Relaxed structures: ZrTiSi

In ZrTiSi, every Zr atom was replaced by Nb, Hf or Ta. Each began in the structure of ZrTiSi, and the atoms and the lattice relaxed within its symmetry.

ZrTiSi (P-62m), relaxed in BLYP (VASP):
{"group": "P-62m", "cell": {"a": 7.099, "c": 3.777}, "sites": [["Si", "1a", 0, 0, 0], ["Si", "2d", "1/3", "2/3", 0.5], ["Ti", "3g", 0, 0.2472, 0.5], ["Zr", "3f", 0, 0.5937, 0]]}

ZrTiSi (P-62m), relaxed in r2SCAN+rVV10 (our DFT code):
{"group": "P-62m", "cell": {"a": 7.014, "c": 3.693}, "sites": [["Si", "1a", 0, 0, 0], ["Si", "2d", "1/3", "2/3", 0.5], ["Ti", "3g", 0, 0.2475, 0.5], ["Zr", "3f", 0, 0.5936, 0]]}

ZrTiSi (P-62m), relaxed in mBEEF (VASP):
{"group": "P-62m", "cell": {"a": 6.98, "c": 3.711}, "sites": [["Si", "1a", 0, 0, 0], ["Si", "2d", "1/3", "2/3", 0.5], ["Ti", "3g", 0, 0.2457, 0.5], ["Zr", "3f", 0, 0.5924, 0]]}

ZrTiSi (P-62m), relaxed in HISS (our DFT code):
{"group": "P-62m", "cell": {"a": 6.972, "c": 3.699}, "sites": [["Si", "1a", 0, 0, 0], ["Si", "2d", "1/3", "2/3", 0.5], ["Ti", "3g", 0, 0.2441, 0.5], ["Zr", "3f", 0, 0.5928, 0]]}

NbTiSi (P-62m), relaxed in BLYP (VASP):
{"group": "P-62m", "cell": {"a": 6.903, "c": 3.626}, "sites": [["Nb", "3f", 0, 0.5851, 0], ["Si", "1a", 0, 0, 0], ["Si", "2d", "1/3", "2/3", 0.5], ["Ti", "3g", 0, 0.2538, 0.5]]}

NbTiSi (P-62m), relaxed in r2SCAN+rVV10 (our DFT code):
{"group": "P-62m", "cell": {"a": 6.787, "c": 3.552}, "sites": [["Nb", "3f", 0, 0.5861, 0], ["Si", "1a", 0, 0, 0], ["Si", "2d", "1/3", "2/3", 0.5], ["Ti", "3g", 0, 0.2531, 0.5]]}

NbTiSi (P-62m), relaxed in mBEEF (VASP):
{"group": "P-62m", "cell": {"a": 6.762, "c": 3.549}, "sites": [["Nb", "3f", 0, 0.5847, 0], ["Si", "1a", 0, 0, 0], ["Si", "2d", "1/3", "2/3", 0.5], ["Ti", "3g", 0, 0.2534, 0.5]]}

NbTiSi (P-62m), relaxed in HSE06 (our DFT code):
{"group": "P-62m", "cell": {"a": 6.763, "c": 3.558}, "sites": [["Nb", "3f", 0, 0.5851, 0], ["Si", "1a", 0, 0, 0], ["Si", "2d", "1/3", "2/3", 0.5], ["Ti", "3g", 0, 0.2523, 0.5]]}

NbTiSi (P-62m), relaxed in HISS (our DFT code):
{"group": "P-62m", "cell": {"a": 6.735, "c": 3.556}, "sites": [["Nb", "3f", 0, 0.5847, 0], ["Si", "1a", 0, 0, 0], ["Si", "2d", "1/3", "2/3", 0.5], ["Ti", "3g", 0, 0.2518, 0.5]]}

NbTiSi (P-62m), relaxed in rev-vdW-DF2 (CP2K):
{"group": "P-62m", "cell": {"a": 6.818, "c": 3.548}, "sites": [["Nb", "3f", 0, 0.5869, 0], ["Si", "1a", 0, 0, 0], ["Si", "2d", "1/3", "2/3", 0.5], ["Ti", "3g", 0, 0.2545, 0.5]]}

HfTiSi (P-62m), relaxed in BLYP (VASP):
{"group": "P-62m", "cell": {"a": 7.061, "c": 3.725}, "sites": [["Hf", "3f", 0, 0.5947, 0], ["Si", "1a", 0, 0, 0], ["Si", "2d", "1/3", "2/3", 0.5], ["Ti", "3g", 0, 0.2488, 0.5]]}

HfTiSi (P-62m), relaxed in r2SCAN+rVV10 (our DFT code):
{"group": "P-62m", "cell": {"a": 6.966, "c": 3.639}, "sites": [["Hf", "3f", 0, 0.5944, 0], ["Si", "1a", 0, 0, 0], ["Si", "2d", "1/3", "2/3", 0.5], ["Ti", "3g", 0, 0.2495, 0.5]]}

HfTiSi (P-62m), relaxed in mBEEF (VASP):
{"group": "P-62m", "cell": {"a": 6.929, "c": 3.632}, "sites": [["Hf", "3f", 0, 0.594, 0], ["Si", "1a", 0, 0, 0], ["Si", "2d", "1/3", "2/3", 0.5], ["Ti", "3g", 0, 0.2504, 0.5]]}

HfTiSi (P-62m), relaxed in HSE06 (our DFT code):
{"group": "P-62m", "cell": {"a": 6.959, "c": 3.666}, "sites": [["Hf", "3f", 0, 0.5938, 0], ["Si", "1a", 0, 0, 0], ["Si", "2d", "1/3", "2/3", 0.5], ["Ti", "3g", 0, 0.2466, 0.5]]}

HfTiSi (P-62m), relaxed in HISS (our DFT code):
{"group": "P-62m", "cell": {"a": 6.931, "c": 3.664}, "sites": [["Hf", "3f", 0, 0.5932, 0], ["Si", "1a", 0, 0, 0], ["Si", "2d", "1/3", "2/3", 0.5], ["Ti", "3g", 0, 0.2454, 0.5]]}

HfTiSi (P-62m), relaxed in rev-vdW-DF2 (CP2K):
{"group": "P-62m", "cell": {"a": 6.975, "c": 3.661}, "sites": [["Hf", "3f", 0, 0.5942, 0], ["Si", "1a", 0, 0, 0], ["Si", "2d", "1/3", "2/3", 0.5], ["Ti", "3g", 0, 0.2498, 0.5]]}

TaTiSi (P-62m), relaxed in BLYP (VASP):
{"group": "P-62m", "cell": {"a": 6.871, "c": 3.614}, "sites": [["Si", "1a", 0, 0, 0], ["Si", "2d", "1/3", "2/3", 0.5], ["Ta", "3f", 0, 0.5857, 0], ["Ti", "3g", 0, 0.2534, 0.5]]}

TaTiSi (P-62m), relaxed in r2SCAN+rVV10 (our DFT code):
{"group": "P-62m", "cell": {"a": 6.754, "c": 3.54}, "sites": [["Si", "1a", 0, 0, 0], ["Si", "2d", "1/3", "2/3", 0.5], ["Ta", "3f", 0, 0.5865, 0], ["Ti", "3g", 0, 0.2527, 0.5]]}

TaTiSi (P-62m), relaxed in mBEEF (VASP):
{"group": "P-62m", "cell": {"a": 6.727, "c": 3.527}, "sites": [["Si", "1a", 0, 0, 0], ["Si", "2d", "1/3", "2/3", 0.5], ["Ta", "3f", 0, 0.5854, 0], ["Ti", "3g", 0, 0.2534, 0.5]]}

TaTiSi (P-62m), relaxed in HSE06 (our DFT code):
{"group": "P-62m", "cell": {"a": 6.745, "c": 3.553}, "sites": [["Si", "1a", 0, 0, 0], ["Si", "2d", "1/3", "2/3", 0.5], ["Ta", "3f", 0, 0.5858, 0], ["Ti", "3g", 0, 0.2514, 0.5]]}

TaTiSi (P-62m), relaxed in HISS (our DFT code):
{"group": "P-62m", "cell": {"a": 6.712, "c": 3.552}, "sites": [["Si", "1a", 0, 0, 0], ["Si", "2d", "1/3", "2/3", 0.5], ["Ta", "3f", 0, 0.5855, 0], ["Ti", "3g", 0, 0.2508, 0.5]]}

TaTiSi (P-62m), relaxed in rev-vdW-DF2 (CP2K):
{"group": "P-62m", "cell": {"a": 6.795, "c": 3.541}, "sites": [["Si", "1a", 0, 0, 0], ["Si", "2d", "1/3", "2/3", 0.5], ["Ta", "3f", 0, 0.5879, 0], ["Ti", "3g", 0, 0.254, 0.5]]}

TaTiSi (P-62m), held on the lattice of ZrTiSi, relaxed in r2SCAN (our DFT code):
{"group": "P-62m", "cell": {"a": 7.026, "c": 3.704}, "sites": [["Si", "1a", 0, 0, 0], ["Si", "2d", "1/3", "2/3", 0.5], ["Ta", "3f", 0, 0.5853, 0], ["Ti", "3g", 0, 0.2525, 0.5]]}

TaTiSi (P-62m), held on the lattice of ZrTiSi, relaxed in PBEsol (our DFT code):
{"group": "P-62m", "cell": {"a": 6.979, "c": 3.662}, "sites": [["Si", "1a", 0, 0, 0], ["Si", "2d", "1/3", "2/3", 0.5], ["Ta", "3f", 0, 0.586, 0], ["Ti", "3g", 0, 0.2528, 0.5]]}

TaTiSi (P-62m), held on the lattice of ZrTiSi, relaxed in BLYP (VASP):
{"group": "P-62m", "cell": {"a": 7.099, "c": 3.777}, "sites": [["Si", "1a", 0, 0, 0], ["Si", "2d", "1/3", "2/3", 0.5], ["Ta", "3f", 0, 0.5838, 0], ["Ti", "3g", 0, 0.2534, 0.5]]}

TaTiSi (P-62m), held on the lattice of ZrTiSi, relaxed in r2SCAN+rVV10 (our DFT code):
{"group": "P-62m", "cell": {"a": 7.015, "c": 3.693}, "sites": [["Si", "1a", 0, 0, 0], ["Si", "2d", "1/3", "2/3", 0.5], ["Ta", "3f", 0, 0.5854, 0], ["Ti", "3g", 0, 0.2526, 0.5]]}

TaTiSi (P-62m), held on the lattice of ZrTiSi, relaxed in mBEEF (VASP):
{"group": "P-62m", "cell": {"a": 6.98, "c": 3.71}, "sites": [["Si", "1a", 0, 0, 0], ["Si", "2d", "1/3", "2/3", 0.5], ["Ta", "3f", 0, 0.5833, 0], ["Ti", "3g", 0, 0.2548, 0.5]]}

TaTiSi (P-62m), held on the lattice of ZrTiSi, relaxed in HSE06 (our DFT code):
{"group": "P-62m", "cell": {"a": 6.996, "c": 3.697}, "sites": [["Si", "1a", 0, 0, 0], ["Si", "2d", "1/3", "2/3", 0.5], ["Ta", "3f", 0, 0.5846, 0], ["Ti", "3g", 0, 0.2516, 0.5]]}

TaTiSi (P-62m), held on the lattice of ZrTiSi, relaxed in HISS (our DFT code):
{"group": "P-62m", "cell": {"a": 6.972, "c": 3.699}, "sites": [["Si", "1a", 0, 0, 0], ["Si", "2d", "1/3", "2/3", 0.5], ["Ta", "3f", 0, 0.5843, 0], ["Ti", "3g", 0, 0.2513, 0.5]]}

TaTiSi (P-62m), held on the lattice of ZrTiSi, relaxed in rev-vdW-DF2 (CP2K):
{"group": "P-62m", "cell": {"a": 7.018, "c": 3.697}, "sites": [["Si", "1a", 0, 0, 0], ["Si", "2d", "1/3", "2/3", 0.5], ["Ta", "3f", 0, 0.5868, 0], ["Ti", "3g", 0, 0.2534, 0.5]]}
